Relaxed structures: AlScO3

In AlScO3 at 4.5 GPa, every Sc atom was replaced by Ti or Y. Each began in the structure of AlScO3, and the atoms and the lattice relaxed at 4.5 GPa within its symmetry.

AlTiO3 (P3m1), at 4.5 GPa, spin-polarized, relaxed in r2SCAN (VASP):
{"group": "P3m1", "cell": {"a": 3.006, "c": 6.552}, "sites": [["Al", "1a", 0, 0, 0.347], ["O", "1a", 0, 0, 0.6139], ["O", "1b", "1/3", "2/3", 0.2896], ["O", "1c", "2/3", "1/3", 0.9476], ["Ti", "1b", "1/3", "2/3", 0.802]]}

AlTiO3 (P3m1), at 4.5 GPa, spin-polarized, relaxed in PBEsol (VASP):
{"group": "P3m1", "cell": {"a": 2.999, "c": 6.534}, "sites": [["Al", "1a", 0, 0, 0.347], ["O", "1a", 0, 0, 0.6157], ["O", "1b", "1/3", "2/3", 0.2868], ["O", "1c", "2/3", "1/3", 0.9477], ["Ti", "1b", "1/3", "2/3", 0.8029]]}

AlYO3 (P3m1), at 4.5 GPa, relaxed in r2SCAN (VASP):
{"group": "P3m1", "cell": {"a": 3.295, "c": 6.155}, "sites": [["Al", "1a", 0, 0, 0.319], ["O", "1a", 0, 0, 0.606], ["O", "1b", "1/3", "2/3", 0.2896], ["O", "1c", "2/3", "1/3", 0.977], ["Y", "1b", "1/3", "2/3", 0.8083]]}

AlYO3 (P3m1), at 4.5 GPa, relaxed in PBEsol (VASP):
{"group": "P3m1", "cell": {"a": 3.307, "c": 5.947}, "sites": [["Al", "1a", 0, 0, 0.3086], ["O", "1a", 0, 0, 0.6094], ["O", "1b", "1/3", "2/3", 0.2892], ["O", "1c", "2/3", "1/3", 0.9847], ["Y", "1b", "1/3", "2/3", 0.808]]}
